Relaxed structures: Cs2KIrF6

Films of Cs2KIrF6 with (110) faces were cut to different thicknesses. Each has the bulk's composition, and bare surfaces. Indices refer to the conventional cell of the ordered crystal (Fm-3m). The in-plane lattice was held at the bulk's, and all atoms relaxed.

Cs2KIrF6 (Fm-3m), relaxed in PBEsol (our DFT code):
{"group": "Fm-3m", "cell": {"a": 9.053}, "sites": [["Cs", "8c", 0.25, 0.25, 0.25], ["F", "24e", 0, 0, 0.2778], ["Ir", "4b", 0, 0, 0.5], ["K", "4a", 0, 0, 0]]}

Cs2KIrF6 (Fm-3m), relaxed in r2SCAN+SOC (our DFT code):
{"group": "Fm-3m", "cell": {"a": 9.109}, "sites": [["Cs", "8c", 0.25, 0.25, 0.25], ["F", "24e", 0, 0, 0.2779], ["Ir", "4b", 0, 0, 0.5], ["K", "4a", 0, 0, 0]]}

Cs2KIrF6 (Fm-3m), relaxed in BLYP (SIESTA):
{"group": "Fm-3m", "cell": {"a": 9.332}, "sites": [["Cs", "8c", 0.25, 0.25, 0.25], ["F", "24e", 0, 0, 0.2786], ["Ir", "4b", 0, 0, 0.5], ["K", "4a", 0, 0, 0]]}

The (110) surface of Cs2KIrF6 (Fm-3m), 6.4 Å film, relaxed in HSE06 (our DFT code):
20
Lattice="6.4903 0 0 0 9.1786 0 0 0 19.045" pbc="T T F"
F 1.806 0 6.822
F 4.684 0 6.822
K 3.245 4.589 7.713
Cs 0 2.012 7.934
Cs 0 7.167 7.934
Ir 3.245 0 8.188
F 3.245 2.027 8.161
F 3.245 7.152 8.161
F 1.437 4.589 9.404
F 5.053 4.589 9.404
F 1.808 0 9.641
F 4.682 0 9.641
F 0 2.563 10.884
Ir 0 4.589 10.857
F 0 6.616 10.884
Cs 3.245 2.577 11.111
Cs 3.245 6.601 11.111
K 0 0 11.332
F 1.439 4.589 12.223
F 5.052 4.589 12.223

The (110) surface of Cs2KIrF6 (Fm-3m), 6.4 Å film, relaxed in PBEsol (our DFT code):
20
Lattice="6.4011 0 0 0 9.0526 0 0 0 19.045" pbc="T T F"
F 1.771 0 6.831
F 4.63 0 6.831
K 3.201 4.526 7.673
Cs 0 1.97 8.005
Cs 0 7.083 8.005
Ir 3.201 0 8.207
F 3.201 2.025 8.162
F 3.201 7.028 8.162
F 1.44 4.526 9.382
F 4.961 4.526 9.382
F 1.761 0 9.663
F 4.64 0 9.663
Ir 0 4.526 10.838
F 0 2.502 10.883
F 0 6.551 10.883
Cs 3.201 2.556 11.04
Cs 3.201 6.496 11.04
K 0 0 11.372
F 1.43 4.526 12.214
F 4.971 4.526 12.214

The (110) surface of Cs2KIrF6 (Fm-3m), 6.4 Å film, relaxed in r2SCAN (our DFT code):
20
Lattice="6.4345 0 0 0 9.0997 0 0 0 19.045" pbc="T T F"
F 1.783 0 6.807
F 4.651 0 6.807
K 3.217 4.55 7.669
Cs 0 2.002 7.981
Cs 0 7.097 7.981
F 3.217 2.033 8.145
F 3.217 7.066 8.145
Ir 3.217 0 8.184
F 1.446 4.55 9.398
F 4.988 4.55 9.398
F 1.771 0 9.647
F 4.664 0 9.647
F 0 2.516 10.9
Ir 0 4.55 10.861
F 0 6.583 10.9
Cs 3.217 2.548 11.064
Cs 3.217 6.552 11.064
K 0 0 11.376
F 1.434 4.55 12.238
F 5 4.55 12.238

The (110) surface of Cs2KIrF6 (Fm-3m), 6.4 Å film, relaxed in r2SCAN+SOC (our DFT code):
20
Lattice="6.4411 0 0 0 9.1091 0 0 0 19.045" pbc="T T F"
F 1.78 0 6.806
F 4.661 0 6.806
K 3.221 4.555 7.667
Cs 0 2.004 7.98
Cs 0 7.105 7.98
F 3.221 2.039 8.144
F 3.221 7.07 8.144
Ir 3.221 0 8.183
F 1.449 4.555 9.396
F 4.992 4.555 9.396
F 1.771 0 9.649
F 4.67 0 9.649
F 0 2.516 10.901
Ir 0 4.555 10.862
F 0 6.593 10.901
Cs 3.221 2.551 11.065
Cs 3.221 6.558 11.065
K 0 0 11.378
F 1.441 4.555 12.239
F 5 4.555 12.239

The (110) surface of Cs2KIrF6 (Fm-3m), 6.4 Å film, relaxed in BLYP (SIESTA):
20
Lattice="6.598 0 0 0 9.3309 0 0 0 19.045" pbc="T T F"
F 1.815 0 6.787
F 4.783 0 6.787
K 3.299 4.665 7.677
Cs 0 2.061 7.909
Cs 0 7.27 7.909
F 3.299 2.082 8.149
F 3.299 7.249 8.149
Ir 3.299 0 8.174
F 1.479 4.665 9.377
F 5.119 4.665 9.377
F 1.82 0 9.668
F 4.778 0 9.668
F 0 2.583 10.896
Ir 0 4.665 10.871
F 0 6.748 10.896
Cs 3.299 2.604 11.136
Cs 3.299 6.726 11.136
K 0 0 11.368
F 1.484 4.665 12.258
F 5.113 4.665 12.258

The (110) surface of Cs2KIrF6 (Fm-3m), 9.6 Å film, relaxed in HSE06 (our DFT code):
30
Lattice="6.4903 0 0 0 9.1786 0 0 0 22.2456" pbc="T T F"
F 1.77 0 6.615
F 4.72 0 6.615
Cs 0 2.001 7.801
Cs 0 7.178 7.801
Ir 3.245 0 7.945
F 3.245 2.029 7.962
K 3.245 4.589 7.974
F 3.245 7.149 7.962
F 1.774 0 9.347
F 4.716 0 9.347
F 1.388 4.589 9.657
F 5.102 4.589 9.657
K 0 0 11.123
Cs 3.245 2.243 11.123
F 0 2.579 11.123
Ir 0 4.589 11.123
F 0 6.6 11.123
Cs 3.245 6.935 11.123
F 1.388 4.589 12.588
F 5.102 4.589 12.588
F 1.774 0 12.898
F 4.716 0 12.898
Ir 3.245 0 14.301
F 3.245 2.029 14.284
K 3.245 4.589 14.271
F 3.245 7.149 14.284
Cs 0 2.001 14.444
Cs 0 7.178 14.444
F 1.77 0 15.631
F 4.72 0 15.631

The (110) surface of Cs2KIrF6 (Fm-3m), 9.6 Å film, relaxed in PBEsol (our DFT code):
30
Lattice="6.4011 0 0 0 9.0526 0 0 0 22.2456" pbc="T T F"
F 1.721 0 6.661
F 4.68 0 6.661
Cs 0 1.972 7.892
Cs 0 7.081 7.892
Ir 3.201 0 7.988
F 3.201 2.026 8.002
K 3.201 4.526 7.97
F 3.201 7.027 8.002
F 1.727 0 9.386
F 4.674 0 9.386
F 1.377 4.526 9.648
F 5.024 4.526 9.648
K 0 0 11.123
Cs 3.201 2.22 11.123
F 0 2.517 11.123
Ir 0 4.526 11.123
F 0 6.536 11.123
Cs 3.201 6.833 11.123
F 1.377 4.526 12.598
F 5.024 4.526 12.598
F 1.727 0 12.859
F 4.674 0 12.859
F 3.201 2.026 14.244
F 3.201 7.027 14.244
Ir 3.201 0 14.257
K 3.201 4.526 14.276
Cs 0 1.972 14.354
Cs 0 7.081 14.354
F 1.721 0 15.585
F 4.68 0 15.585

The (110) surface of Cs2KIrF6 (Fm-3m), 9.6 Å film, relaxed in r2SCAN (our DFT code):
30
Lattice="6.4345 0 0 0 9.0997 0 0 0 22.2456" pbc="T T F"
F 1.734 0 6.64
F 4.701 0 6.64
Cs 0 2.008 7.886
K 3.217 4.55 7.939
Cs 0 7.092 7.886
Ir 3.217 0 7.97
F 3.217 2.035 7.988
F 3.217 7.065 7.988
F 1.743 0 9.379
F 4.691 0 9.379
F 1.387 4.55 9.645
F 5.048 4.55 9.645
K 0 0 11.123
Cs 3.217 2.237 11.123
F 0 2.533 11.123
Ir 0 4.55 11.123
F 0 6.566 11.123
Cs 3.217 6.863 11.123
F 1.387 4.55 12.601
F 5.048 4.55 12.601
F 1.743 0 12.866
F 4.691 0 12.866
Ir 3.217 0 14.276
F 3.217 2.035 14.257
K 3.217 4.55 14.307
F 3.217 7.065 14.257
Cs 0 2.008 14.359
Cs 0 7.092 14.359
F 1.734 0 15.606
F 4.701 0 15.606

The (110) surface of Cs2KIrF6 (Fm-3m), 9.6 Å film, relaxed in r2SCAN+SOC (our DFT code):
30
Lattice="6.4411 0 0 0 9.1091 0 0 0 22.2456" pbc="T T F"
F 1.732 0 6.636
F 4.709 0 6.636
Cs 0 2.009 7.885
K 3.221 4.555 7.935
Cs 0 7.1 7.885
Ir 3.221 0 7.966
F 3.221 2.04 7.986
F 3.221 7.069 7.986
F 1.745 0 9.379
F 4.696 0 9.379
F 1.391 4.555 9.642
F 5.05 4.555 9.642
K 0 0 11.123
Cs 3.221 2.24 11.123
F 0 2.534 11.123
Ir 0 4.555 11.123
F 0 6.575 11.123
Cs 3.221 6.869 11.123
F 1.391 4.555 12.604
F 5.05 4.555 12.604
F 1.745 0 12.866
F 4.696 0 12.866
Ir 3.221 0 14.28
F 3.221 2.04 14.259
K 3.221 4.555 14.311
F 3.221 7.069 14.259
Cs 0 2.009 14.361
Cs 0 7.1 14.361
F 1.732 0 15.609
F 4.709 0 15.609

The (110) surface of Cs2KIrF6 (Fm-3m), 9.6 Å film, relaxed in BLYP (SIESTA):
30
Lattice="6.598 0 0 0 9.3309 0 0 0 22.2456" pbc="T T F"
F 1.775 0 6.551
F 4.822 0 6.551
Cs 0 2.048 7.753
Cs 0 7.283 7.753
Ir 3.299 0 7.897
F 3.299 2.085 7.921
K 3.299 4.665 7.93
F 3.299 7.246 7.921
F 1.781 0 9.332
F 4.817 0 9.332
F 1.421 4.665 9.617
F 5.177 4.665 9.617
K 0 0 11.123
Cs 3.299 2.277 11.123
F 0 2.603 11.123
Ir 0 4.665 11.123
F 0 6.728 11.123
Cs 3.299 7.054 11.123
F 1.421 4.665 12.629
F 5.177 4.665 12.629
F 1.781 0 12.913
F 4.817 0 12.913
Ir 3.299 0 14.348
F 3.299 2.085 14.325
K 3.299 4.665 14.315
F 3.299 7.246 14.325
Cs 0 2.048 14.493
Cs 0 7.283 14.493
F 1.775 0 15.695
F 4.822 0 15.695

The (110) surface of Cs2KIrF6 (Fm-3m), 12.8 Å film, relaxed in HSE06 (our DFT code):
40
Lattice="6.4903 0 0 0 9.1786 0 0 0 25.4461" pbc="T T F"
F 1.781 0 6.673
F 4.709 0 6.673
Cs 0 2 7.849
K 3.245 4.589 7.833
Cs 0 7.178 7.849
Ir 3.245 0 8.011
F 3.245 2.027 8.014
F 3.245 7.152 8.014
F 1.776 0 9.425
F 4.715 0 9.425
F 1.4 4.589 9.508
F 5.09 4.589 9.508
F 0 2.577 10.977
Ir 0 4.589 10.958
F 0 6.602 10.977
Cs 3.245 2.263 11.089
Cs 3.245 6.916 11.089
K 0 0 11.251
F 1.41 4.589 12.393
F 5.08 4.589 12.393
F 1.835 0 13.053
F 4.655 0 13.053
K 3.245 4.589 14.195
Cs 0 2.327 14.357
Cs 0 6.852 14.357
Ir 3.245 0 14.488
F 3.245 2.013 14.469
F 3.245 7.166 14.469
F 1.845 0 15.938
F 4.645 0 15.938
F 1.47 4.589 16.021
F 5.021 4.589 16.021
F 0 2.562 17.432
Ir 0 4.589 17.435
F 0 6.616 17.432
K 0 0 17.613
Cs 3.245 2.589 17.598
Cs 3.245 6.59 17.598
F 1.464 4.589 18.774
F 5.026 4.589 18.774

The (110) surface of Cs2KIrF6 (Fm-3m), 12.8 Å film, relaxed in PBEsol (our DFT code):
40
Lattice="6.4011 0 0 0 9.0526 0 0 0 25.4461" pbc="T T F"
F 1.74 0 6.74
F 4.661 0 6.74
K 3.201 4.526 7.829
Cs 0 1.968 7.957
Cs 0 7.084 7.957
Ir 3.201 0 8.083
F 3.201 2.024 8.075
F 3.201 7.028 8.075
F 1.726 0 9.494
F 4.675 0 9.494
F 1.396 4.526 9.506
F 5.005 4.526 9.506
F 0 2.514 10.992
Ir 0 4.526 10.963
F 0 6.538 10.992
Cs 3.201 2.241 11.088
Cs 3.201 6.812 11.088
K 0 0 11.299
F 1.397 4.526 12.407
F 5.005 4.526 12.407
F 1.804 0 13.04
F 4.597 0 13.04
K 3.201 4.526 14.148
Cs 0 2.286 14.358
Cs 0 6.767 14.358
Ir 3.201 0 14.483
F 3.201 2.012 14.454
F 3.201 7.041 14.454
F 1.805 0 15.94
F 4.596 0 15.94
F 1.474 4.526 15.952
F 4.927 4.526 15.952
F 0 2.502 17.371
Ir 0 4.526 17.364
F 0 6.551 17.371
Cs 3.201 2.558 17.489
Cs 3.201 6.495 17.489
K 0 0 17.617
F 1.461 4.526 18.707
F 4.94 4.526 18.707

The (110) surface of Cs2KIrF6 (Fm-3m), 12.8 Å film, relaxed in r2SCAN (our DFT code):
40
Lattice="6.4345 0 0 0 9.0997 0 0 0 25.4461" pbc="T T F"
F 1.753 0 6.7
F 4.682 0 6.7
K 3.217 4.55 7.803
Cs 0 2.001 7.927
Cs 0 7.099 7.927
Ir 3.217 0 8.047
F 3.217 2.033 8.048
F 3.217 7.066 8.048
F 1.742 0 9.47
F 4.692 0 9.47
F 1.406 4.55 9.506
F 5.029 4.55 9.506
F 0 2.531 10.993
Ir 0 4.55 10.965
F 0 6.569 10.993
Cs 3.217 2.253 11.099
Cs 3.217 6.847 11.099
K 0 0 11.278
F 1.404 4.55 12.412
F 5.031 4.55 12.412
F 1.813 0 13.034
F 4.621 0 13.034
K 3.217 4.55 14.168
Cs 0 2.297 14.347
Cs 0 6.802 14.347
Ir 3.217 0 14.481
F 3.217 2.019 14.453
F 3.217 7.081 14.453
F 1.812 0 15.94
F 4.623 0 15.94
F 1.475 4.55 15.976
F 4.96 4.55 15.976
F 0 2.516 17.398
Ir 0 4.55 17.399
F 0 6.583 17.398
Cs 3.217 2.549 17.52
Cs 3.217 6.551 17.52
K 0 0 17.644
F 1.464 4.55 18.746
F 4.97 4.55 18.746

The (110) surface of Cs2KIrF6 (Fm-3m), 12.8 Å film, relaxed in r2SCAN+SOC (our DFT code):
40
Lattice="6.4411 0 0 0 9.1091 0 0 0 25.4461" pbc="T T F"
F 1.75 0 6.698
F 4.691 0 6.698
K 3.221 4.555 7.8
Cs 0 2.002 7.925
Cs 0 7.107 7.925
Ir 3.221 0 8.044
F 3.221 2.039 8.046
F 3.221 7.07 8.046
F 1.743 0 9.47
F 4.698 0 9.47
F 1.409 4.555 9.503
F 5.032 4.555 9.503
F 0 2.531 10.995
Ir 0 4.555 10.965
F 0 6.578 10.995
Cs 3.221 2.255 11.101
Cs 3.221 6.854 11.101
K 0 0 11.275
F 1.408 4.555 12.413
F 5.033 4.555 12.413
F 1.812 0 13.033
F 4.629 0 13.033
K 3.221 4.555 14.171
Cs 0 2.3 14.345
Cs 0 6.809 14.345
Ir 3.221 0 14.482
F 3.221 2.024 14.452
F 3.221 7.086 14.452
F 1.812 0 15.943
F 4.629 0 15.943
F 1.477 4.555 15.976
F 4.964 4.555 15.976
F 0 2.515 17.4
Ir 0 4.555 17.402
F 0 6.594 17.4
Cs 3.221 2.552 17.521
Cs 3.221 6.557 17.521
K 0 0 17.646
F 1.471 4.555 18.748
F 4.97 4.555 18.748

The (110) surface of Cs2KIrF6 (Fm-3m), 12.8 Å film, relaxed in BLYP (SIESTA):
40
Lattice="6.598 0 0 0 9.3309 0 0 0 25.4461" pbc="T T F"
F 1.791 0 6.583
F 4.807 0 6.583
Cs 0 2.045 7.774
K 3.299 4.665 7.753
Cs 0 7.286 7.774
Ir 3.299 0 7.943
F 3.299 2.083 7.951
F 3.299 7.248 7.951
F 1.785 0 9.396
F 4.813 0 9.396
F 1.431 4.665 9.429
F 5.167 4.665 9.429
F 0 2.599 10.943
Ir 0 4.665 10.923
F 0 6.731 10.943
Cs 3.299 2.301 11.06
Cs 3.299 7.03 11.06
K 0 0 11.239
F 1.445 4.665 12.397
F 5.153 4.665 12.397
F 1.854 0 13.049
F 4.744 0 13.049
K 3.299 4.665 14.208
Cs 0 2.365 14.386
Cs 0 6.966 14.386
Ir 3.299 0 14.523
F 3.299 2.066 14.504
F 3.299 7.265 14.504
F 1.868 0 16.017
F 4.73 0 16.017
F 1.514 4.665 16.05
F 5.084 4.665 16.05
F 0 2.582 17.495
Ir 0 4.665 17.503
F 0 6.749 17.495
K 0 0 17.693
Cs 3.299 2.62 17.672
Cs 3.299 6.711 17.672
F 1.508 4.665 18.863
F 5.09 4.665 18.863
